Relaxed structures: Hg2Zn2S3Te

In Hg2Zn2S3Te, one S atom in 12 (site 3 of 6) was replaced by P, Br or Sb. All runs used one cell of 32 atoms, in which the atoms and the lattice relaxed.

Hg2Zn2S3Te (Pm), relaxed in r2SCAN (our DFT code):
{"group": "Pm", "cell": {"a": 7.116, "b": 4.095, "c": 13.62, "beta": 90.07}, "sites": [["Hg", "1a", 0.503, 0, 0.9975], ["Hg", "1a", 0.5048, 0, 0.4871], ["Hg", "1a", 0.8241, 0, 0.2438], ["Hg", "1b", 0.9766, 0.5, 0.4855], ["S", "1a", 0.4802, 0, 0.2993], ["S", "1a", 0.5138, 0, 0.8061], ["S", "1a", 0.8509, 0, 0.0577], ["S", "1b", 0.0158, 0.5, 0.3025], ["S", "1b", 0.322, 0.5, 0.0716], ["S", "1b", 0.6585, 0.5, 0.5708], ["Te", "1a", 0.1639, 0, 0.5778], ["Te", "1b", 0.9992, 0.5, 0.8248], ["Zn", "1a", 0.1959, 0, 0.7686], ["Zn", "1b", 0.0062, 0.5, 0.0171], ["Zn", "1b", 0.3308, 0.5, 0.2456], ["Zn", "1b", 0.6543, 0.5, 0.744]]}

Hg2Zn2S3Te (Pm), relaxed in PBEsol (our DFT code):
{"group": "Pm", "cell": {"a": 7.061, "b": 4.065, "c": 13.496, "beta": 90.05}, "sites": [["Hg", "1a", 0.9762, 0, 0.5138], ["Hg", "1b", 0.5027, 0.5, 0.002], ["Hg", "1b", 0.5048, 0.5, 0.5136], ["Hg", "1b", 0.8261, 0.5, 0.7561], ["S", "1a", 0.0153, 0, 0.6971], ["S", "1a", 0.3225, 0, 0.9289], ["S", "1a", 0.6568, 0, 0.4303], ["S", "1b", 0.4814, 0.5, 0.7008], ["S", "1b", 0.5147, 0.5, 0.1934], ["S", "1b", 0.8498, 0.5, 0.9426], ["Te", "1a", 0.9981, 0, 0.1755], ["Te", "1b", 0.1637, 0.5, 0.4219], ["Zn", "1a", 0.0058, 0, 0.9829], ["Zn", "1a", 0.3316, 0, 0.754], ["Zn", "1a", 0.6535, 0, 0.2564], ["Zn", "1b", 0.1967, 0.5, 0.2308]]}

Hg2Zn2S3Te (Pm), relaxed in BEEF-vdW (VASP):
{"group": "Pm", "cell": {"a": 7.257, "b": 4.177, "c": 13.901, "beta": 90.04}, "sites": [["Hg", "1a", 0.979, 0, 0.5148], ["Hg", "1b", 0.5016, 0.5, 0.5115], ["Hg", "1b", 0.5046, 0.5, 0.002], ["Hg", "1b", 0.8214, 0.5, 0.7567], ["S", "1a", 0.0149, 0, 0.698], ["S", "1a", 0.3212, 0, 0.928], ["S", "1a", 0.6592, 0, 0.429], ["S", "1b", 0.4773, 0.5, 0.7007], ["S", "1b", 0.515, 0.5, 0.1944], ["S", "1b", 0.8531, 0.5, 0.9428], ["Te", "1a", 0.0004, 0, 0.1754], ["Te", "1b", 0.1617, 0.5, 0.421], ["Zn", "1a", 0.0079, 0, 0.9838], ["Zn", "1a", 0.3289, 0, 0.7545], ["Zn", "1a", 0.6556, 0, 0.2571], ["Zn", "1b", 0.198, 0.5, 0.2302]]}

Hg2Zn2S3Te (Pm), relaxed in HSE06 (our DFT code):
{"group": "Pm", "cell": {"a": 7.12, "b": 4.135, "c": 13.585, "beta": 90.04}, "sites": [["Hg", "1a", 0.9808, 0, 0.5127], ["Hg", "1b", 0.5037, 0.5, 0.0021], ["Hg", "1b", 0.5053, 0.5, 0.5109], ["Hg", "1b", 0.8272, 0.5, 0.755], ["S", "1a", 0.0136, 0, 0.6976], ["S", "1a", 0.3253, 0, 0.9299], ["S", "1a", 0.6582, 0, 0.4316], ["S", "1b", 0.483, 0.5, 0.6999], ["S", "1b", 0.5115, 0.5, 0.1931], ["S", "1b", 0.8493, 0.5, 0.9416], ["Te", "1a", 0.9969, 0, 0.1759], ["Te", "1b", 0.1627, 0.5, 0.424], ["Zn", "1a", 0.0057, 0, 0.9831], ["Zn", "1a", 0.3322, 0, 0.7539], ["Zn", "1a", 0.6522, 0, 0.2567], ["Zn", "1b", 0.1924, 0.5, 0.2321]]}

P substituting for S (site 3 of 6) in Hg2Zn2S3Te (Pm), 1 in 12, relaxed in r2SCAN (our DFT code):
32
Lattice="0 -8.053 0 7.1379 -4.0265 0.0129 0.0246 4.0265 13.6823" pbc="T T T"
Te 7.137 -8.053 2.435
Te 7.134 -4.026 2.396
S 3.466 -6.026 2.628
S 3.466 -2.027 2.628
Zn 5.696 -10.059 3.208
Zn 5.696 -6.047 3.208
Zn 2.459 -8.053 3.443
Zn 2.46 -4.026 3.529
Te 5.995 -5.829 5.788
Te 5.995 -2.224 5.788
S 2.665 0 5.792
S 2.248 -4.026 5.882
Hg 6.967 -8.053 7.084
Hg 3.556 -5.88 7.081
Hg 3.556 -2.173 7.081
Hg 0.694 0 7.232
P 6.956 -4.026 9.467
S 7.038 -8.053 9.56
S 3.662 -6.043 9.609
S 3.662 -2.01 9.609
Zn 4.746 -4.026 10.287
Zn 4.806 0 10.288
Hg 1.142 -1.837 10.352
Hg 1.142 1.837 10.352
S 4.937 -4.026 12.686
S 4.921 0 12.68
S 1.157 -2.025 12.915
S 1.157 2.025 12.915
Zn 7.154 -8.053 13.449
Zn 0.034 0 13.468
Hg 3.621 -6.036 13.679
Hg 3.621 -2.017 13.679

P substituting for S (site 3 of 6) in Hg2Zn2S3Te (Pm), 1 in 12, relaxed in PBEsol (our DFT code):
32
Lattice="0 -7.981 0 7.0884 -3.9905 0.0165 0.0315 3.9905 13.5544" pbc="T T T"
Te 7.091 -7.981 2.421
Te 7.092 -3.991 2.382
S 3.435 -5.97 2.599
S 3.435 -2.011 2.599
Zn 5.65 -9.97 3.182
Zn 5.65 -5.992 3.182
Zn 2.447 -7.981 3.416
Zn 2.442 -3.991 3.504
Te 5.961 -5.748 5.739
Te 5.961 -2.233 5.739
S 2.227 -3.991 5.842
S 2.684 0 5.75
Hg 6.923 -7.981 6.997
Hg 3.535 -5.829 7.015
Hg 3.535 -2.153 7.015
Hg 0.706 0 7.159
P 6.918 -3.991 9.394
S 6.992 -7.981 9.463
S 3.635 -5.988 9.52
S 3.635 -1.993 9.52
Zn 4.718 -3.991 10.192
Zn 4.772 0 10.192
Hg 1.148 -1.844 10.251
Hg 1.148 1.844 10.251
S 4.901 -3.991 12.577
S 4.887 0 12.57
S 1.158 -2.007 12.794
S 1.158 2.007 12.794
Zn 7.108 -7.981 13.326
Zn 0.037 0 13.338
Hg 3.599 -5.982 13.553
Hg 3.599 -1.999 13.553

P substituting for S (site 3 of 6) in Hg2Zn2S3Te (Pm), 1 in 12, relaxed in BEEF-vdW (VASP):
32
Lattice="0 -8.1968 0 7.2913 -4.0984 0.0169 0.0321 4.0984 13.9592" pbc="T T T"
Te 7.281 -8.197 2.501
Te 7.268 -4.098 2.457
S 3.523 -6.136 2.688
S 3.523 -2.061 2.688
Zn 5.787 -10.23 3.268
Zn 5.787 -6.164 3.268
Zn 2.488 -8.197 3.526
Zn 2.518 -4.098 3.62
Te 6.144 -5.894 5.892
Te 6.144 -2.303 5.892
S 2.749 0 5.908
S 2.278 -4.098 5.996
Hg 7.062 -8.197 7.221
Hg 3.664 -5.958 7.213
Hg 3.664 -2.239 7.213
Hg 0.77 0 7.402
S 7.189 -8.197 9.748
P 7.123 -4.098 9.668
S 3.772 -6.147 9.807
S 3.772 -2.049 9.807
Zn 4.864 -4.098 10.504
Zn 4.938 0 10.5
Hg 1.191 -1.871 10.558
Hg 1.191 1.871 10.558
S 5.06 -4.098 12.944
S 5.045 0 12.936
S 1.17 -2.06 13.183
S 1.17 2.06 13.183
Zn 7.308 -8.197 13.744
Zn 0.032 0 13.762
Hg 3.69 -6.146 13.938
Hg 3.69 -2.051 13.938

P substituting for S (site 3 of 6) in Hg2Zn2S3Te (Pm), 1 in 12, relaxed in HSE06 (our DFT code):
32
Lattice="0 -8.1169 0 7.158 -4.0584 0.0176 0.0335 4.0584 13.6901" pbc="T T T"
Te 0.024 -4.058 2.422
Te 0.021 0 2.407
S 3.483 -6.077 2.63
S 3.483 -2.04 2.63
Zn 5.733 -10.141 3.173
Zn 5.733 -6.092 3.173
Zn 2.498 -8.117 3.483
Zn 2.486 -4.058 3.536
Te 5.991 -5.994 5.787
Te 5.991 -2.123 5.787
S 2.365 -4.058 5.929
S 2.538 0 5.871
Hg 3.56 -6.032 7.083
Hg 0.042 -4.058 7.087
Hg 3.56 -2.085 7.083
Hg 0.403 0 7.173
P 7.018 -4.058 9.525
S 7.088 -8.117 9.568
S 3.694 -6.088 9.605
S 3.694 -2.029 9.605
Zn 4.796 -4.058 10.321
Hg 1.189 -1.876 10.323
Zn 4.831 0 10.305
Hg 1.189 1.876 10.323
S 4.92 -4.058 12.742
S 4.919 0 12.719
S 1.162 -2.04 12.906
S 1.162 2.04 12.906
Zn 7.182 -8.117 13.467
Zn 0.037 0 13.461
Hg 3.609 -6.086 13.671
Hg 3.609 -2.031 13.671

Br substituting for S (site 3 of 6) in Hg2Zn2S3Te (Pm), 1 in 12, relaxed in r2SCAN (our DFT code):
32
Lattice="0 -8.2232 0 7.2118 -4.1116 -0.0944 -0.1808 4.1116 13.7518" pbc="T T T"
Hg 3.559 -6.144 -0.007
Hg 3.559 -2.079 -0.007
Te 7.161 -8.223 2.322
Te -0.004 0 2.467
S 3.501 -6.145 2.613
S 3.501 -2.078 2.613
Zn 5.772 -10.276 3.151
Zn 5.772 -6.17 3.151
Zn 2.567 -8.223 3.417
Zn 2.452 -4.112 3.418
Te 5.907 -6.186 5.782
S 2.282 -4.112 5.81
Te 5.907 -2.038 5.782
S 2.772 0 5.788
Hg 0.396 0 6.189
Hg 3.475 -5.975 7.078
Hg 0.076 -4.112 7.131
Hg 3.475 -2.248 7.078
Br 6.842 -4.112 9.392
S 6.875 -8.223 9.521
S 3.582 -6.175 9.616
S 3.582 -2.048 9.616
Zn 4.531 -4.112 10.416
Zn 4.66 0 10.383
Hg 1.218 -2.28 10.525
Hg 1.218 2.28 10.525
S 4.663 -4.112 12.74
S 4.702 0 12.734
S 0.831 -2.05 13.005
S 0.831 2.05 13.005
Zn 6.92 -4.112 13.434
Zn 6.942 0 13.488

Br substituting for S (site 3 of 6) in Hg2Zn2S3Te (Pm), 1 in 12, relaxed in PBEsol (our DFT code):
32
Lattice="0 -8.1702 0 7.1398 -4.0851 -0.0841 -0.1613 4.0851 13.6104" pbc="T T T"
Hg 3.524 -6.103 -0.009
Hg 3.524 -2.067 -0.009
Te 7.102 -8.17 2.321
Te 0.021 0 2.449
S 3.473 -6.1 2.582
S 3.473 -2.07 2.582
Zn 5.725 -10.214 3.131
Zn 5.725 -6.127 3.131
Zn 2.572 -8.17 3.379
Zn 2.44 -4.085 3.398
Te 5.855 -6.081 5.738
Te 5.855 -2.089 5.738
S 2.873 0 5.735
S 2.227 -4.085 5.774
Hg 0.507 0 6.097
Hg 3.422 -5.916 7.027
Hg -0.014 -4.085 7.017
Hg 3.422 -2.255 7.027
Br 6.784 -4.085 9.287
S 6.818 -8.17 9.416
S 3.545 -6.135 9.533
S 3.545 -2.035 9.533
Zn 4.48 -4.085 10.323
Zn 4.619 0 10.281
Hg 1.174 -2.239 10.397
Hg 1.174 2.239 10.397
S 4.625 -4.085 12.638
S 4.668 0 12.624
S 0.851 -2.034 12.873
S 0.851 2.034 12.873
Zn 6.875 -4.085 13.31
Zn 6.903 -8.17 13.356

Br substituting for S (site 3 of 6) in Hg2Zn2S3Te (Pm), 1 in 12, relaxed in BEEF-vdW (VASP):
32
Lattice="0 -8.3933 0 7.3505 -4.1966 -0.0835 -0.1593 4.1966 14.0733" pbc="T T T"
Hg 3.636 -6.269 0.011
Hg 3.636 -2.124 0.011
Te 7.302 -8.393 2.385
Te -0.01 0 2.525
S 3.569 -6.274 2.687
S 3.569 -2.119 2.687
Zn 5.88 -10.486 3.221
Zn 5.88 -6.301 3.221
Zn 2.613 -8.393 3.511
Zn 2.499 -4.197 3.516
Te 6.033 -6.332 5.905
S 2.351 -4.197 5.947
Te 6.033 -2.061 5.905
S 2.813 0 5.91
Hg 0.386 0 6.331
Hg 3.568 -6.108 7.243
Hg 3.568 -2.285 7.243
Hg 0.09 -4.197 7.294
Br 6.986 -4.197 9.606
S 7.044 -8.393 9.757
S 3.674 -6.299 9.854
S 3.674 -2.094 9.854
Zn 4.786 0 10.643
Zn 4.634 -4.197 10.673
Hg 1.259 -2.311 10.791
Hg 1.259 2.311 10.791
S 4.786 -4.197 13.033
S 4.831 0 13.032
S 0.868 -2.092 13.315
S 0.868 2.092 13.315
Zn 7.069 -4.197 13.77
Zn 7.099 0 13.836

Br substituting for S (site 3 of 6) in Hg2Zn2S3Te (Pm), 1 in 12, relaxed in HSE06 (our DFT code):
32
Lattice="0 -8.2816 0 7.2342 -4.1408 -0.0689 -0.1327 4.1408 13.7641" pbc="T T T"
Hg 3.585 -6.188 0
Hg 3.585 -2.094 0
Te -0.02 -4.141 2.423
Te 0.007 0 2.478
S 3.522 -6.192 2.624
S 3.522 -2.089 2.624
Zn 5.804 -10.341 3.166
Zn 5.804 -6.222 3.166
Zn 2.587 -8.282 3.438
Zn 2.484 -4.141 3.458
Te 5.937 -6.259 5.812
Te 5.937 -2.023 5.812
S 2.715 0 5.842
S 2.359 -4.141 5.883
Hg 0.328 0 6.201
Hg 3.502 -6.073 7.09
Hg 0.124 -4.141 7.099
Hg 3.502 -2.208 7.09
Br 6.917 -4.141 9.448
S 6.968 -8.282 9.527
S 3.61 -6.215 9.63
S 3.61 -2.066 9.63
Zn 4.568 -4.141 10.445
Zn 4.716 0 10.404
Hg 1.236 -2.287 10.523
Hg 1.236 2.287 10.523
S 4.721 -4.141 12.786
S 4.759 0 12.774
S 0.916 -2.067 13.001
S 0.916 2.067 13.001
Zn 7.026 -8.282 13.524
Zn 7.009 -4.141 13.465

Sb substituting for S (site 3 of 6) in Hg2Zn2S3Te (Pm), 1 in 12, relaxed in r2SCAN (our DFT code):
32
Lattice="0 -8.0383 0 7.2298 -4.0192 -0.0253 -0.0484 4.0192 13.7658" pbc="T T T"
Hg 3.649 -5.998 0.009
Hg 3.649 -2.04 0.009
Te 7.195 -8.038 2.426
Te 7.211 -4.019 2.402
S 3.504 -5.993 2.61
S 3.504 -2.046 2.61
Zn 5.74 -10.04 3.21
Zn 5.74 -6.037 3.21
Zn 2.501 -8.038 3.386
Zn 2.461 -4.019 3.548
S 2.921 0 5.688
Te 6.059 -5.78 5.779
Te 6.059 -2.258 5.779
S 2.218 -4.019 5.905
Hg 0.941 0 7.037
Hg 6.967 -8.038 7.08
Hg 3.621 -5.802 7.106
Hg 3.621 -2.236 7.106
Sb 6.834 -4.019 9.285
S 7.035 -8.038 9.579
S 3.602 -6.057 9.651
S 3.602 -1.981 9.651
Zn 4.812 0 10.343
Zn 4.472 -4.019 10.453
Hg 1.112 -1.854 10.496
Hg 1.112 1.854 10.496
S 4.934 0 12.735
S 4.902 -4.019 12.778
S 1.106 -2.025 13.04
S 1.106 2.025 13.04
Zn 7.17 -8.038 13.543
Zn -0.044 0 13.575

Sb substituting for S (site 3 of 6) in Hg2Zn2S3Te (Pm), 1 in 12, relaxed in PBEsol (our DFT code):
32
Lattice="0 -7.9662 0 7.162 -3.9831 -0.0241 -0.0461 3.9831 13.6302" pbc="T T T"
Hg 3.61 -5.941 0.006
Hg 3.61 -2.026 0.006
Te 7.131 -7.966 2.413
Te -0.002 0 2.412
S 3.471 -5.933 2.578
S 3.471 -2.033 2.578
Zn 5.685 -9.954 3.192
Zn 5.685 -5.978 3.192
Zn 2.497 -7.966 3.351
Zn 2.439 -3.983 3.517
S 2.991 -7.966 5.63
Te 6.014 -5.692 5.739
Te 6.014 -2.274 5.739
S 2.194 -3.983 5.862
Hg 0.991 0 6.932
Hg 6.914 -7.966 6.99
Hg 3.583 -5.749 7.056
Hg 3.583 -2.217 7.056
Sb 6.727 -3.983 9.131
S 6.973 -7.966 9.479
S 3.546 -6.009 9.567
S 3.546 -1.957 9.567
Zn 4.764 0 10.238
Zn 4.403 -3.983 10.366
Hg 1.068 -1.826 10.384
Hg 1.068 1.826 10.384
S 4.885 0 12.615
S 4.85 -3.983 12.666
S 1.098 -2.003 12.904
S 1.098 2.003 12.904
Zn 7.106 -7.966 13.41
Zn -0.043 0 13.441

Sb substituting for S (site 3 of 6) in Hg2Zn2S3Te (Pm), 1 in 12, relaxed in BEEF-vdW (VASP):
32
Lattice="0 -8.1913 0 7.3779 -4.0956 -0.033 -0.0631 4.0956 14.0439" pbc="T T T"
Hg 3.706 -6.104 -0.003
Hg 3.706 -2.087 -0.003
Te 7.346 -4.096 2.443
Te 7.332 -8.191 2.49
S 3.566 -6.108 2.663
S 3.566 -2.083 2.663
Zn 5.837 -10.229 3.269
Zn 5.837 -6.154 3.269
Zn 2.53 -8.191 3.459
Zn 2.526 -4.096 3.63
S 3.049 -8.191 5.773
Te 6.216 -5.841 5.88
Te 6.216 -2.35 5.88
S 2.243 -4.096 6.008
Hg 7.019 -8.191 7.219
Hg 3.728 -5.87 7.229
Hg 3.728 -2.321 7.229
Hg 1.086 0 7.217
Sb 6.926 -4.096 9.396
S 7.152 -8.191 9.767
S 3.682 -6.165 9.848
S 3.682 -2.026 9.848
Zn 4.916 0 10.552
Zn 4.498 -4.096 10.706
Hg 1.099 -1.848 10.697
Hg 1.099 1.848 10.697
S 4.992 -4.096 13.038
S 5.026 0 12.986
S 1.093 -2.058 13.302
S 1.093 2.058 13.302
Zn 7.3 -8.191 13.815
Zn -0.062 0 13.885

Sb substituting for S (site 3 of 6) in Hg2Zn2S3Te (Pm), 1 in 12, relaxed in HSE06 (our DFT code):
32
Lattice="0 -8.1451 0 7.2412 -4.0725 -0.0167 -0.0321 4.0725 13.761" pbc="T T T"
Hg 3.611 -6.085 0.009
Hg 3.611 -2.06 0.009
Te 0.005 -4.073 2.43
Te 0.01 0 2.451
S 3.525 -6.081 2.624
S 3.525 -2.064 2.624
Zn 5.791 -10.169 3.169
Zn 5.791 -6.121 3.169
Zn 2.544 -8.145 3.442
Zn 2.486 -4.073 3.549
Te 6.015 -6.018 5.781
Te 6.015 -2.127 5.781
S 2.722 0 5.804
S 2.303 -4.073 5.951
Hg 0.531 0 6.885
Hg 7.168 -8.145 7.105
Hg 3.586 -5.979 7.089
Hg 3.586 -2.167 7.089
Sb 6.971 -4.073 9.39
S 7.101 -8.145 9.588
S 3.68 -6.124 9.636
S 3.68 -2.021 9.636
Hg 1.228 -1.959 10.447
Zn 4.844 0 10.369
Hg 1.228 1.959 10.447
Zn 4.604 -4.073 10.464
S 4.875 -4.073 12.834
S 4.914 0 12.779
S 1.107 -2.053 13.011
S 1.107 2.053 13.011
Zn 7.2 -4.073 13.524
Zn 7.189 -8.145 13.555
